Relaxed structures: La3NbO7

A uniaxial stress strained La3NbO7 along [100]. Positive strain is tensile. The atoms and the rest of the lattice relaxed, so that the only stress is the imposed one.

La3NbO7 (Cmcm), relaxed in LDA (VASP):
{"group": "Cmcm", "cell": {"a": 11.038, "b": 7.404, "c": 7.679}, "sites": [["La", "4a", 0, 0, 0], ["La", "8g", 0.2251, 0.3029, 0.25], ["Nb", "4b", 0, 0.5, 0], ["O", "4c", 0, 0.4321, 0.25], ["O", "8g", 0.1291, 0.0268, 0.25], ["O", "16h", 0.1251, 0.3124, 0.5356]]}

La3NbO7 (Cmcm), -2.4% uniaxial strain along [100], relaxed in r2SCAN (VASP):
{"group": "Cmcm", "cell": {"a": 10.915, "b": 7.633, "c": 7.847}, "sites": [["La", "4a", 0, 0, 0], ["La", "8g", 0.2267, 0.2963, 0.25], ["Nb", "4b", 0, 0.5, 0], ["O", "4c", 0, 0.4385, 0.25], ["O", "8g", 0.1302, 0.0233, 0.25], ["O", "16h", 0.1254, 0.3145, 0.532]]}

La3NbO7 (Cmcm), -2.4% uniaxial strain along [100], relaxed in LDA (VASP):
{"group": "Cmcm", "cell": {"a": 10.773, "b": 7.488, "c": 7.755}, "sites": [["La", "4a", 0, 0, 0], ["La", "8g", 0.2259, 0.2973, 0.25], ["Nb", "4b", 0, 0.5, 0], ["O", "4c", 0, 0.4369, 0.25], ["O", "8g", 0.1294, 0.0235, 0.25], ["O", "16h", 0.1258, 0.3119, 0.5327]]}

La3NbO7 (Cmcm), -1.2% uniaxial strain along [100], relaxed in r2SCAN (VASP):
{"group": "Cmcm", "cell": {"a": 11.05, "b": 7.596, "c": 7.813}, "sites": [["La", "4a", 0, 0, 0], ["La", "8g", 0.2263, 0.2977, 0.25], ["Nb", "4b", 0, 0.5, 0], ["O", "4c", 0, 0.4368, 0.25], ["O", "8g", 0.1301, 0.024, 0.25], ["O", "16h", 0.1249, 0.3145, 0.5329]]}

La3NbO7 (Cmcm), -1.2% uniaxial strain along [100], relaxed in LDA (VASP):
{"group": "Cmcm", "cell": {"a": 10.906, "b": 7.447, "c": 7.718}, "sites": [["La", "4a", 0, 0, 0], ["La", "8g", 0.2255, 0.3001, 0.25], ["Nb", "4b", 0, 0.5, 0], ["O", "4c", 0, 0.4346, 0.25], ["O", "8g", 0.1292, 0.0252, 0.25], ["O", "16h", 0.1255, 0.3121, 0.5341]]}

La3NbO7 (Cmcm), +1.2% uniaxial strain along [100], relaxed in r2SCAN (VASP):
{"group": "Cmcm", "cell": {"a": 11.318, "b": 7.518, "c": 7.743}, "sites": [["La", "4a", 0, 0, 0], ["La", "8g", 0.2256, 0.3025, 0.25], ["Nb", "4b", 0, 0.5, 0], ["O", "4c", 0, 0.4329, 0.25], ["O", "8g", 0.1301, 0.0267, 0.25], ["O", "16h", 0.1241, 0.3149, 0.5352]]}

La3NbO7 (Cmcm), +1.2% uniaxial strain along [100], relaxed in LDA (VASP):
{"group": "Cmcm", "cell": {"a": 11.171, "b": 7.367, "c": 7.641}, "sites": [["La", "4a", 0, 0, 0], ["La", "8g", 0.2248, 0.3057, 0.25], ["Nb", "4b", 0, 0.5, 0], ["O", "4c", 0, 0.4295, 0.25], ["O", "8g", 0.1291, 0.0282, 0.25], ["O", "16h", 0.1248, 0.3128, 0.537]]}

La3NbO7 (Cmcm), +2.4% uniaxial strain along [100], relaxed in r2SCAN (VASP):
{"group": "Cmcm", "cell": {"a": 11.452, "b": 7.48, "c": 7.71}, "sites": [["La", "4a", 0, 0, 0], ["La", "8g", 0.2251, 0.3051, 0.25], ["Nb", "4b", 0, 0.5, 0], ["O", "4c", 0, 0.431, 0.25], ["O", "8g", 0.1302, 0.028, 0.25], ["O", "16h", 0.1237, 0.3151, 0.5363]]}

La3NbO7 (Cmcm), +2.4% uniaxial strain along [100], relaxed in LDA (VASP):
{"group": "Cmcm", "cell": {"a": 11.303, "b": 7.327, "c": 7.606}, "sites": [["La", "4a", 0, 0, 0], ["La", "8g", 0.2243, 0.3085, 0.25], ["Nb", "4b", 0, 0.5, 0], ["O", "4c", 0, 0.4269, 0.25], ["O", "8g", 0.1292, 0.0297, 0.25], ["O", "16h", 0.1245, 0.3132, 0.5384]]}

La3NbO7 (Cmcm), +2.4% uniaxial strain along [100], other dimensions held, relaxed in r2SCAN (VASP):
{"group": "Cmcm", "cell": {"a": 11.452, "b": 7.556, "c": 7.777}, "sites": [["La", "4a", 0, 0, 0], ["La", "8g", 0.2258, 0.3008, 0.25], ["Nb", "4b", 0, 0.5, 0], ["O", "4c", 0, 0.4362, 0.25], ["O", "8g", 0.1305, 0.0257, 0.25], ["O", "16h", 0.1234, 0.315, 0.5331]]}

La3NbO7 (Cmcm), +2.4% uniaxial strain along [100], other dimensions held, relaxed in LDA (VASP):
{"group": "Cmcm", "cell": {"a": 11.303, "b": 7.404, "c": 7.679}, "sites": [["La", "4a", 0, 0, 0], ["La", "8g", 0.2252, 0.3034, 0.25], ["Nb", "4b", 0, 0.5, 0], ["O", "4c", 0, 0.433, 0.25], ["O", "8g", 0.1296, 0.0269, 0.25], ["O", "16h", 0.1241, 0.3129, 0.5349]]}
